Relaxed structures: ThB12

Biaxial strain was applied to ThB12 in the (111) plane. Positive strain is tensile. The atoms and the rest of the lattice relaxed, so that the only stress is the imposed one.

ThB12 (Fm-3m), relaxed in LDA (our DFT code):
{"group": "Fm-3m", "cell": {"a": 7.509}, "sites": [["B", "48i", 0, 0.1685, 0.3315], ["Th", "4a", 0, 0, 0]]}

ThB12 (Fm-3m), -1.2% biaxial strain in the (111) plane, relaxed in r2SCAN (our DFT code):
{"group": "R-3m", "cell": {"a": 5.308, "c": 13.198}, "sites": [["B", "18g", 0, 0.3376, 0.5], ["B", "18h", 0.1078, 0.5539, 0.0545], ["Th", "3a", 0, 0, 0]]}

ThB12 (Fm-3m), -1.2% biaxial strain in the (111) plane, relaxed in PBEsol (VASP):
{"group": "R-3m", "cell": {"a": 5.284, "c": 13.142}, "sites": [["B", "18g", 0, 0.3375, 0.5], ["B", "18h", 0.1077, 0.5539, 0.0545], ["Th", "3a", 0, 0, 0]]}

ThB12 (Fm-3m), -1.2% biaxial strain in the (111) plane, relaxed in LDA (our DFT code):
{"group": "R-3m", "cell": {"a": 5.246, "c": 13.048}, "sites": [["B", "18g", 0, 0.3372, 0.5], ["B", "18h", 0.1079, 0.554, 0.0546], ["Th", "3a", 0, 0, 0]]}

ThB12 (Fm-3m), +1.2% biaxial strain in the (111) plane, relaxed in r2SCAN (our DFT code):
{"group": "R-3m", "cell": {"a": 5.437, "c": 13.124}, "sites": [["B", "18g", 0, 0.337, 0.5], ["B", "18h", 0.109, 0.5545, 0.054], ["Th", "3a", 0, 0, 0]]}

ThB12 (Fm-3m), +1.2% biaxial strain in the (111) plane, relaxed in PBEsol (VASP):
{"group": "R-3m", "cell": {"a": 5.412, "c": 13.06}, "sites": [["B", "18g", 0, 0.3369, 0.5], ["B", "18h", 0.1092, 0.5546, 0.054], ["Th", "3a", 0, 0, 0]]}

ThB12 (Fm-3m), +1.2% biaxial strain in the (111) plane, relaxed in LDA (our DFT code):
{"group": "R-3m", "cell": {"a": 5.373, "c": 12.963}, "sites": [["B", "18g", 0, 0.3366, 0.5], ["B", "18h", 0.1094, 0.5547, 0.0541], ["Th", "3a", 0, 0, 0]]}

ThB12 (Fm-3m), +2.4% biaxial strain in the (111) plane, relaxed in r2SCAN (our DFT code):
{"group": "R-3m", "cell": {"a": 5.502, "c": 13.088}, "sites": [["B", "18g", 0, 0.3366, 0.5], ["B", "18h", 0.1093, 0.5547, 0.0538], ["Th", "3a", 0, 0, 0]]}

ThB12 (Fm-3m), +2.4% biaxial strain in the (111) plane, relaxed in PBEsol (VASP):
{"group": "R-3m", "cell": {"a": 5.477, "c": 13.02}, "sites": [["B", "18g", 0, 0.3366, 0.5], ["B", "18h", 0.1098, 0.5549, 0.0538], ["Th", "3a", 0, 0, 0]]}

ThB12 (Fm-3m), +2.4% biaxial strain in the (111) plane, relaxed in LDA (our DFT code):
{"group": "R-3m", "cell": {"a": 5.437, "c": 12.922}, "sites": [["B", "18g", 0, 0.3362, 0.5], ["B", "18h", 0.11, 0.555, 0.0539], ["Th", "3a", 0, 0, 0]]}

ThB12 (Fm-3m), +2.4% biaxial strain in the (111) plane, other dimensions held, relaxed in r2SCAN (our DFT code):
{"group": "R-3m", "cell": {"a": 5.502, "c": 13.161}, "sites": [["B", "18g", 0, 0.3367, 0.5], ["B", "18h", 0.1092, 0.5546, 0.0539], ["Th", "3a", 0, 0, 0]]}

ThB12 (Fm-3m), +2.4% biaxial strain in the (111) plane, other dimensions held, relaxed in PBEsol (VASP):
{"group": "R-3m", "cell": {"a": 5.477, "c": 13.1}, "sites": [["B", "18g", 0, 0.3367, 0.5], ["B", "18h", 0.1095, 0.5548, 0.0539], ["Th", "3a", 0, 0, 0]]}

ThB12 (Fm-3m), +2.4% biaxial strain in the (111) plane, other dimensions held, relaxed in LDA (our DFT code):
{"group": "R-3m", "cell": {"a": 5.437, "c": 13.005}, "sites": [["B", "18g", 0, 0.3363, 0.5], ["B", "18h", 0.1097, 0.5549, 0.054], ["Th", "3a", 0, 0, 0]]}
